Relaxed structures: VBC

Biaxial strain was applied to VBC in the (11-20) plane. Positive strain is tensile. The atoms and the rest of the lattice relaxed, so that the only stress is the imposed one.

VBC (P-6m2), -1.2% biaxial strain in the (11-20) plane, relaxed in LDA (Quantum ESPRESSO):
{"group": "Amm2", "cell": {"a": 3.295, "b": 2.775, "c": 4.709}, "sites": [["B", "2b", 0.5, 0, 0.6645], ["C", "2b", 0.5, 0, 0.3291], ["V", "2a", 0, 0, 0.0064]]}

VBC (P-6m2), +1.2% biaxial strain in the (11-20) plane, relaxed in LDA (Quantum ESPRESSO):
{"group": "Amm2", "cell": {"a": 3.375, "b": 2.725, "c": 4.823}, "sites": [["B", "2b", 0.5, 0, 0.3293], ["C", "2b", 0.5, 0, 0.6601], ["V", "2a", 0, 0, 0.0107]]}

VBC (P-6m2), +2.4% biaxial strain in the (11-20) plane, relaxed in LDA (Quantum ESPRESSO):
{"group": "Amm2", "cell": {"a": 3.415, "b": 2.701, "c": 4.88}, "sites": [["B", "2b", 0.5, 0, 0.3268], ["C", "2b", 0.5, 0, 0.6553], ["V", "2a", 0, 0, 0.0179]]}

VBC (P-6m2), +2.4% biaxial strain in the (11-20) plane, other dimensions held, relaxed in LDA (Quantum ESPRESSO):
{"group": "Amm2", "cell": {"a": 3.415, "b": 2.752, "c": 4.88}, "sites": [["B", "2b", 0.5, 0, 0.3275], ["C", "2b", 0.5, 0, 0.658], ["V", "2a", 0, 0, 0.0144]]}
